Relaxed structures: FePd3

In FePd3, one Fe atom in 6 was replaced by Cr or Co. All runs used one cell of 24 atoms, in which the atoms and the lattice relaxed.

FePd3 (P63/mmc), spin-polarized, relaxed in PBEsol:
{"group": "P6_3/mmc", "cell": {"a": 5.438, "c": 4.376}, "sites": [["Fe", "2c", "1/3", "2/3", 0.25], ["Pd", "6h", 0.1688, 0.3376, 0.75]]}

Cr substituting for Fe in FePd3 (P63/mmc), 1 in 6, spin-polarized, relaxed in PBEsol:
{"group": "R32", "cell": {"a": 9.425, "c": 13.146}, "sites": [["Cr", "3b", 0, 0, 0.5], ["Fe", "6c", 0, 0, 0.1668], ["Fe", "9d", 0, 0.3334, 0], ["Pd", "9d", 0, 0.8356, 0], ["Pd", "9e", 0, 0.4979, 0.5], ["Pd", "18f", 0.0001, 0.8349, 0.6671], ["Pd", "18f", 0.0006, 0.4983, 0.8332]]}

Cr substituting for Fe in FePd3 (P63/mmc), 1 in 6, spin-polarized, relaxed in r2SCAN:
{"group": "R32", "cell": {"a": 9.522, "c": 13.265}, "sites": [["Cr", "3b", 0, 0, 0.5], ["Fe", "6c", 0, 0, 0.1673], ["Fe", "9d", 0, 0.3339, 0], ["Pd", "9d", 0, 0.8358, 0], ["Pd", "9e", 0, 0.4975, 0.5], ["Pd", "18f", 0.0003, 0.8347, 0.3319], ["Pd", "18f", 0.001, 0.4985, 0.8327]]}

Co substituting for Fe in FePd3 (P63/mmc), 1 in 6, spin-polarized, relaxed in PBEsol:
{"group": "R32", "cell": {"a": 9.402, "c": 13.14}, "sites": [["Co", "3b", 0, 0, 0.5], ["Fe", "6c", 0, 0, 0.1661], ["Fe", "9d", 0, 0.3329, 0], ["Pd", "9d", 0, 0.8353, 0], ["Pd", "9e", 0, 0.4979, 0.5], ["Pd", "18f", 0.0002, 0.8363, 0.6667], ["Pd", "18f", 0.0005, 0.4982, 0.1664]]}

Co substituting for Fe in FePd3 (P63/mmc), 1 in 6, spin-polarized, relaxed in r2SCAN:
{"group": "R32", "cell": {"a": 9.497, "c": 13.24}, "sites": [["Co", "3b", 0, 0, 0.5], ["Fe", "6c", 0, 0, 0.1665], ["Fe", "9d", 0, 0.3337, 0], ["Pd", "9d", 0, 0.8356, 0], ["Pd", "9e", 0, 0.4977, 0.5], ["Pd", "18f", 0.0002, 0.8362, 0.6672], ["Pd", "18f", 0.0005, 0.4981, 0.1665]]}
